Relaxed structures: Ti4S2Se5Te

In Ti4S2Se5Te, every Ti atom was replaced by Mo or Sn. Each began in the structure of Ti4S2Se5Te, and the atoms and the lattice relaxed within its symmetry.

Ti4S2Se5Te (P3m1), relaxed in r2SCAN+rVV10 (our DFT code):
{"group": "P3m1", "cell": {"a": 3.532, "c": 24.425}, "sites": [["S", "1b", "1/3", "2/3", 0.5601], ["S", "1c", "2/3", "1/3", 0.1981], ["Se", "1b", "1/3", "2/3", 0.3162], ["Se", "1b", "1/3", "2/3", 0.8074], ["Se", "1c", "2/3", "1/3", 0.4422], ["Se", "1c", "2/3", "1/3", 0.6824], ["Se", "1c", "2/3", "1/3", 0.9314], ["Te", "1b", "1/3", "2/3", 0.0677], ["Ti", "1a", 0, 0, 0.2523], ["Ti", "1a", 0, 0, 0.5064], ["Ti", "1a", 0, 0, 0.7447], ["Ti", "1a", 0, 0, 0.9911]]}

Ti4S2Se5Te (P3m1), relaxed in LDA (GPAW):
{"group": "P3m1", "cell": {"a": 3.431, "c": 23.144}, "sites": [["S", "1b", "1/3", "2/3", 0.5629], ["S", "1c", "2/3", "1/3", 0.1944], ["Se", "1b", "1/3", "2/3", 0.3207], ["Se", "1b", "1/3", "2/3", 0.811], ["Se", "1c", "2/3", "1/3", 0.4369], ["Se", "1c", "2/3", "1/3", 0.6779], ["Se", "1c", "2/3", "1/3", 0.9283], ["Te", "1b", "1/3", "2/3", 0.0733], ["Ti", "1a", 0, 0, 0.2526], ["Ti", "1a", 0, 0, 0.5051], ["Ti", "1a", 0, 0, 0.7443], ["Ti", "1a", 0, 0, 0.9926]]}

Mo4S2Se5Te (P3m1), unstable to distortion according to a learned potential, relaxed in r2SCAN+rVV10 (our DFT code):
{"group": "P3m1", "cell": {"a": 3.309, "c": 25.925}, "sites": [["Mo", "1a", 0, 0, 0.2527], ["Mo", "1a", 0, 0, 0.5065], ["Mo", "1a", 0, 0, 0.7431], ["Mo", "1a", 0, 0, 0.9934], ["S", "1b", "1/3", "2/3", 0.5637], ["S", "1c", "2/3", "1/3", 0.1955], ["Se", "1b", "1/3", "2/3", 0.3184], ["Se", "1b", "1/3", "2/3", 0.808], ["Se", "1c", "2/3", "1/3", 0.4408], ["Se", "1c", "2/3", "1/3", 0.6783], ["Se", "1c", "2/3", "1/3", 0.93], ["Te", "1b", "1/3", "2/3", 0.0694]]}

Mo4S2Se5Te (P3m1), unstable to distortion according to a learned potential, relaxed in rVV10 (our DFT code):
{"group": "P3m1", "cell": {"a": 3.359, "c": 25.925}, "sites": [["Mo", "1a", 0, 0, 0.2525], ["Mo", "1a", 0, 0, 0.5066], ["Mo", "1a", 0, 0, 0.7431], ["Mo", "1a", 0, 0, 0.9935], ["S", "1b", "1/3", "2/3", 0.5644], ["S", "1c", "2/3", "1/3", 0.1946], ["Se", "1b", "1/3", "2/3", 0.3195], ["Se", "1b", "1/3", "2/3", 0.8093], ["Se", "1c", "2/3", "1/3", 0.4396], ["Se", "1c", "2/3", "1/3", 0.677], ["Se", "1c", "2/3", "1/3", 0.9289], ["Te", "1b", "1/3", "2/3", 0.0709]]}

Sn4S2Se5Te (P3m1), relaxed in LDA (GPAW):
{"group": "P3m1", "cell": {"a": 3.772, "c": 23.675}, "sites": [["S", "1b", "1/3", "2/3", 0.5654], ["S", "1c", "2/3", "1/3", 0.1935], ["Se", "1b", "1/3", "2/3", 0.3208], ["Se", "1b", "1/3", "2/3", 0.8109], ["Se", "1c", "2/3", "1/3", 0.4387], ["Se", "1c", "2/3", "1/3", 0.677], ["Se", "1c", "2/3", "1/3", 0.9254], ["Sn", "1a", 0, 0, 0.2544], ["Sn", "1a", 0, 0, 0.5052], ["Sn", "1a", 0, 0, 0.7436], ["Sn", "1a", 0, 0, 0.9923], ["Te", "1b", "1/3", "2/3", 0.0728]]}

Mo4S2Se5Te (P3m1), held on the lattice of Ti4S2Se5Te, relaxed in r2SCAN+rVV10 (our DFT code):
{"group": "P3m1", "cell": {"a": 3.532, "c": 24.424}, "sites": [["Mo", "1a", 0, 0, 0.252], ["Mo", "1a", 0, 0, 0.506], ["Mo", "1a", 0, 0, 0.744], ["Mo", "1a", 0, 0, 0.9937], ["S", "1b", "1/3", "2/3", 0.562], ["S", "1c", "2/3", "1/3", 0.1961], ["Se", "1b", "1/3", "2/3", 0.3172], ["Se", "1b", "1/3", "2/3", 0.8083], ["Se", "1c", "2/3", "1/3", 0.4407], ["Se", "1c", "2/3", "1/3", 0.6796], ["Se", "1c", "2/3", "1/3", 0.9307], ["Te", "1b", "1/3", "2/3", 0.0698]]}

Mo4S2Se5Te (P3m1), held on the lattice of Ti4S2Se5Te, relaxed in rVV10 (our DFT code):
{"group": "P3m1", "cell": {"a": 3.567, "c": 24.45}, "sites": [["Mo", "1a", 0, 0, 0.2522], ["Mo", "1a", 0, 0, 0.5059], ["Mo", "1a", 0, 0, 0.7438], ["Mo", "1a", 0, 0, 0.9938], ["S", "1b", "1/3", "2/3", 0.5626], ["S", "1c", "2/3", "1/3", 0.1955], ["Se", "1b", "1/3", "2/3", 0.319], ["Se", "1b", "1/3", "2/3", 0.8096], ["Se", "1c", "2/3", "1/3", 0.439], ["Se", "1c", "2/3", "1/3", 0.6779], ["Se", "1c", "2/3", "1/3", 0.9293], ["Te", "1b", "1/3", "2/3", 0.0715]]}
